Relaxed structures: MoP2

Hydrostatic pressure was applied to MoP2. The atoms and the lattice relaxed at each pressure.

MoP2 (Cmc21), relaxed in BEEF-vdW (VASP):
{"group": "Cmc2_1", "cell": {"a": 3.166, "b": 11.23, "c": 5.005}, "sites": [["Mo", "4a", 0, 0.093, 0.4992], ["P", "4a", 0, 0.2988, 0.6968], ["P", "4a", 0, 0.4305, 0.3818]]}

MoP2 (Cmc21), relaxed in r2SCAN+rVV10 (our DFT code):
{"group": "Cmc2_1", "cell": {"a": 3.154, "b": 11.179, "c": 4.99}, "sites": [["Mo", "4a", 0, 0.0933, 0.4999], ["P", "4a", 0, 0.2991, 0.697], ["P", "4a", 0, 0.4309, 0.3809]]}

MoP2 (Cmc21), relaxed in HISS (our DFT code):
{"group": "Cmc2_1", "cell": {"a": 3.127, "b": 11.076, "c": 4.947}, "sites": [["Mo", "4a", 0, 0.0931, 0.5], ["P", "4a", 0, 0.2996, 0.6971], ["P", "4a", 0, 0.4313, 0.3807]]}

MoP2 (Cmc21), at 3 GPa, relaxed in r2SCAN (our DFT code):
{"group": "Cmc2_1", "cell": {"a": 3.143, "b": 11.149, "c": 4.972}, "sites": [["Mo", "4a", 0, 0.0933, 0.4997], ["P", "4a", 0, 0.2988, 0.697], ["P", "4a", 0, 0.4307, 0.3811]]}

MoP2 (Cmc21), at 3 GPa, relaxed in PBEsol (our DFT code):
{"group": "Cmc2_1", "cell": {"a": 3.106, "b": 11.099, "c": 4.924}, "sites": [["Mo", "4a", 0, 0.0931, 0.4981], ["P", "4a", 0, 0.2961, 0.6986], ["P", "4a", 0, 0.4297, 0.3811]]}

MoP2 (Cmc21), at 3 GPa, relaxed in BEEF-vdW (VASP):
{"group": "Cmc2_1", "cell": {"a": 3.146, "b": 11.18, "c": 4.973}, "sites": [["Mo", "4a", 0, 0.093, 0.4988], ["P", "4a", 0, 0.298, 0.697], ["P", "4a", 0, 0.43, 0.382]]}

MoP2 (Cmc21), at 3 GPa, relaxed in r2SCAN+rVV10 (our DFT code):
{"group": "Cmc2_1", "cell": {"a": 3.136, "b": 11.134, "c": 4.961}, "sites": [["Mo", "4a", 0, 0.0933, 0.4995], ["P", "4a", 0, 0.2984, 0.6972], ["P", "4a", 0, 0.4304, 0.3811]]}

MoP2 (Cmc21), at 3 GPa, relaxed in HSE06 (our DFT code):
{"group": "Cmc2_1", "cell": {"a": 3.112, "b": 11.083, "c": 4.933}, "sites": [["Mo", "4a", 0, 0.0932, 0.4991], ["P", "4a", 0, 0.2978, 0.6978], ["P", "4a", 0, 0.4304, 0.3809]]}

MoP2 (Cmc21), at 3 GPa, relaxed in HISS (our DFT code):
{"group": "Cmc2_1", "cell": {"a": 3.109, "b": 11.036, "c": 4.921}, "sites": [["Mo", "4a", 0, 0.093, 0.4997], ["P", "4a", 0, 0.2989, 0.6973], ["P", "4a", 0, 0.4309, 0.3808]]}

MoP2 (Cmc21), at 3 GPa, relaxed in LDA (SIESTA):
{"group": "Cmc2_1", "cell": {"a": 3.1, "b": 11.081, "c": 4.914}, "sites": [["Mo", "4a", 0, 0.0932, 0.4982], ["P", "4a", 0, 0.2961, 0.6985], ["P", "4a", 0, 0.4296, 0.3811]]}

MoP2 (Cmc21), at 6 GPa, relaxed in r2SCAN (our DFT code):
{"group": "Cmc2_1", "cell": {"a": 3.126, "b": 11.106, "c": 4.945}, "sites": [["Mo", "4a", 0, 0.0933, 0.4993], ["P", "4a", 0, 0.2982, 0.6972], ["P", "4a", 0, 0.4303, 0.3813]]}

MoP2 (Cmc21), at 6 GPa, relaxed in PBEsol (our DFT code):
{"group": "Cmc2_1", "cell": {"a": 3.089, "b": 11.061, "c": 4.895}, "sites": [["Mo", "4a", 0, 0.0931, 0.4976], ["P", "4a", 0, 0.2954, 0.6988], ["P", "4a", 0, 0.4292, 0.3814]]}

MoP2 (Cmc21), at 6 GPa, relaxed in BEEF-vdW (VASP):
{"group": "Cmc2_1", "cell": {"a": 3.127, "b": 11.135, "c": 4.943}, "sites": [["Mo", "4a", 0, 0.0929, 0.4983], ["P", "4a", 0, 0.2973, 0.6972], ["P", "4a", 0, 0.4296, 0.3823]]}

MoP2 (Cmc21), at 6 GPa, relaxed in r2SCAN+rVV10 (our DFT code):
{"group": "Cmc2_1", "cell": {"a": 3.118, "b": 11.093, "c": 4.933}, "sites": [["Mo", "4a", 0, 0.0932, 0.4991], ["P", "4a", 0, 0.2978, 0.6974], ["P", "4a", 0, 0.4301, 0.3814]]}

MoP2 (Cmc21), at 6 GPa, relaxed in HSE06 (our DFT code):
{"group": "Cmc2_1", "cell": {"a": 3.096, "b": 11.045, "c": 4.907}, "sites": [["Mo", "4a", 0, 0.0931, 0.4987], ["P", "4a", 0, 0.2971, 0.698], ["P", "4a", 0, 0.43, 0.3811]]}

MoP2 (Cmc21), at 6 GPa, relaxed in HISS (our DFT code):
{"group": "Cmc2_1", "cell": {"a": 3.093, "b": 10.998, "c": 4.897}, "sites": [["Mo", "4a", 0, 0.093, 0.4993], ["P", "4a", 0, 0.2982, 0.6974], ["P", "4a", 0, 0.4305, 0.3811]]}

MoP2 (Cmc21), at 6 GPa, relaxed in LDA (SIESTA):
{"group": "Cmc2_1", "cell": {"a": 3.083, "b": 11.043, "c": 4.888}, "sites": [["Mo", "4a", 0, 0.0931, 0.4977], ["P", "4a", 0, 0.2955, 0.6986], ["P", "4a", 0, 0.4292, 0.3814]]}

MoP2 (Cmc21), at 9 GPa, relaxed in r2SCAN (our DFT code):
{"group": "Cmc2_1", "cell": {"a": 3.109, "b": 11.067, "c": 4.918}, "sites": [["Mo", "4a", 0, 0.0932, 0.4989], ["P", "4a", 0, 0.2975, 0.6974], ["P", "4a", 0, 0.4299, 0.3815]]}

MoP2 (Cmc21), at 9 GPa, relaxed in PBEsol (our DFT code):
{"group": "Cmc2_1", "cell": {"a": 3.073, "b": 11.027, "c": 4.868}, "sites": [["Mo", "4a", 0, 0.093, 0.497], ["P", "4a", 0, 0.2947, 0.699], ["P", "4a", 0, 0.4288, 0.3818]]}

MoP2 (Cmc21), at 9 GPa, relaxed in BEEF-vdW (VASP):
{"group": "Cmc2_1", "cell": {"a": 3.109, "b": 11.094, "c": 4.914}, "sites": [["Mo", "4a", 0, 0.0929, 0.4978], ["P", "4a", 0, 0.2965, 0.6975], ["P", "4a", 0, 0.4292, 0.3826]]}

MoP2 (Cmc21), at 9 GPa, relaxed in r2SCAN+rVV10 (our DFT code):
{"group": "Cmc2_1", "cell": {"a": 3.102, "b": 11.055, "c": 4.907}, "sites": [["Mo", "4a", 0, 0.0932, 0.4986], ["P", "4a", 0, 0.2971, 0.6976], ["P", "4a", 0, 0.4297, 0.3816]]}

MoP2 (Cmc21), at 9 GPa, relaxed in HSE06 (our DFT code):
{"group": "Cmc2_1", "cell": {"a": 3.079, "b": 11.009, "c": 4.884}, "sites": [["Mo", "4a", 0, 0.0931, 0.4983], ["P", "4a", 0, 0.2965, 0.6981], ["P", "4a", 0, 0.4297, 0.3814]]}

MoP2 (Cmc21), at 9 GPa, relaxed in HISS (our DFT code):
{"group": "Cmc2_1", "cell": {"a": 3.077, "b": 10.964, "c": 4.873}, "sites": [["Mo", "4a", 0, 0.093, 0.4989], ["P", "4a", 0, 0.2976, 0.6976], ["P", "4a", 0, 0.4301, 0.3813]]}

MoP2 (Cmc21), at 9 GPa, relaxed in LDA (SIESTA):
{"group": "Cmc2_1", "cell": {"a": 3.068, "b": 11.008, "c": 4.862}, "sites": [["Mo", "4a", 0, 0.0931, 0.4972], ["P", "4a", 0, 0.2949, 0.6989], ["P", "4a", 0, 0.4289, 0.3817]]}

MoP2 (Cmc21), at 12 GPa, relaxed in r2SCAN (our DFT code):
{"group": "Cmc2_1", "cell": {"a": 3.093, "b": 11.031, "c": 4.893}, "sites": [["Mo", "4a", 0, 0.0932, 0.4985], ["P", "4a", 0, 0.2969, 0.6976], ["P", "4a", 0, 0.4296, 0.3818]]}

MoP2 (Cmc21), at 12 GPa, relaxed in PBEsol (our DFT code):
{"group": "Cmc2_1", "cell": {"a": 3.058, "b": 10.995, "c": 4.843}, "sites": [["Mo", "4a", 0, 0.0929, 0.4964], ["P", "4a", 0, 0.2941, 0.6992], ["P", "4a", 0, 0.4285, 0.3821]]}

MoP2 (Cmc21), at 12 GPa, relaxed in BEEF-vdW (VASP):
{"group": "Cmc2_1", "cell": {"a": 3.092, "b": 11.058, "c": 4.886}, "sites": [["Mo", "4a", 0, 0.0928, 0.4972], ["P", "4a", 0, 0.2958, 0.6977], ["P", "4a", 0, 0.4287, 0.3829]]}

MoP2 (Cmc21), at 12 GPa, relaxed in r2SCAN+rVV10 (our DFT code):
{"group": "Cmc2_1", "cell": {"a": 3.086, "b": 11.021, "c": 4.881}, "sites": [["Mo", "4a", 0, 0.0931, 0.4982], ["P", "4a", 0, 0.2965, 0.6978], ["P", "4a", 0, 0.4293, 0.3819]]}

MoP2 (Cmc21), at 12 GPa, relaxed in HSE06 (our DFT code):
{"group": "Cmc2_1", "cell": {"a": 3.065, "b": 10.976, "c": 4.858}, "sites": [["Mo", "4a", 0, 0.093, 0.4978], ["P", "4a", 0, 0.2959, 0.6984], ["P", "4a", 0, 0.4293, 0.3816]]}

MoP2 (Cmc21), at 12 GPa, relaxed in HISS (our DFT code):
{"group": "Cmc2_1", "cell": {"a": 3.062, "b": 10.931, "c": 4.85}, "sites": [["Mo", "4a", 0, 0.0929, 0.4985], ["P", "4a", 0, 0.297, 0.6978], ["P", "4a", 0, 0.4297, 0.3815]]}

MoP2 (Cmc21), at 12 GPa, relaxed in LDA (SIESTA):
{"group": "Cmc2_1", "cell": {"a": 3.053, "b": 10.976, "c": 4.837}, "sites": [["Mo", "4a", 0, 0.093, 0.4967], ["P", "4a", 0, 0.2943, 0.6991], ["P", "4a", 0, 0.4285, 0.382]]}
